Relaxed structures: Pd3Zn

One point defect at a time was put into Pd3Zn: Zn vacancy; Pd vacancy; H interstitial. The perfect cell has 24 atoms. Its lattice was held, and the atoms relaxed.

A neutral Zn vacancy in Pd3Zn (P63/mmc), 24-atom cell, relaxed in PBE (VASP):
{"group": "R32", "cell": {"a": 9.614, "c": 13.514}, "sites": [["Pd", "9d", 0, 0.834, 0], ["Pd", "9e", 0, 0.4977, 0.5], ["Pd", "18f", 0.0002, 0.8361, 0.3345], ["Pd", "18f", 0.0004, 0.4993, 0.8336], ["Zn", "6c", 0, 0, 0.1668], ["Zn", "9d", 0, 0.3342, 0]]}

A neutral Pd vacancy in Pd3Zn (P63/mmc), 24-atom cell, relaxed in PBE (VASP):
23
Lattice="2.7753 -4.807 -4.5046 -5.5507 0 -4.5046 2.7753 4.807 -4.5046" pbc="T T T"
Pd 0.009 -1.604 -10.178
Pd -1.387 0.837 -10.166
Pd 1.385 0.859 -10.181
Zn 0.037 -3.209 -7.885
Pd -1.419 -0.937 -7.909
Pd 1.395 -0.813 -7.915
Pd 4.165 -0.726 -7.881
Zn -2.775 1.559 -7.883
Pd -0.041 1.616 -7.886
Zn 2.738 1.598 -7.881
Pd -1.39 4.081 -7.885
Pd 1.39 -3.948 -5.585
Zn -2.776 -1.602 -5.62
Pd 0 -1.606 -5.631
Zn 2.776 -1.602 -5.642
Pd -4.163 0.837 -5.6
Pd -1.413 0.783 -5.638
Pd 1.413 0.783 -5.623
Zn 0 3.213 -5.631
Pd 2.766 3.203 -5.588
Pd 1.419 -0.937 -3.353
Pd 0.041 1.616 -3.375
Pd -1.395 -0.813 -3.347

A neutral H interstitial in Pd3Zn (P63/mmc), 24-atom cell, relaxed in PBE (VASP):
{"group": "R-3", "cell": {"a": 9.614, "c": 13.514}, "sites": [["H", "3b", 0, 0, 0.5], ["Pd", "18f", 0.0009, 0.833, 0.7514], ["Pd", "18f", 0.0011, 0.1688, 0.9172], ["Pd", "18f", 0.0017, 0.8306, 0.4159], ["Zn", "18f", 0.0002, 0.3338, 0.7497]]}
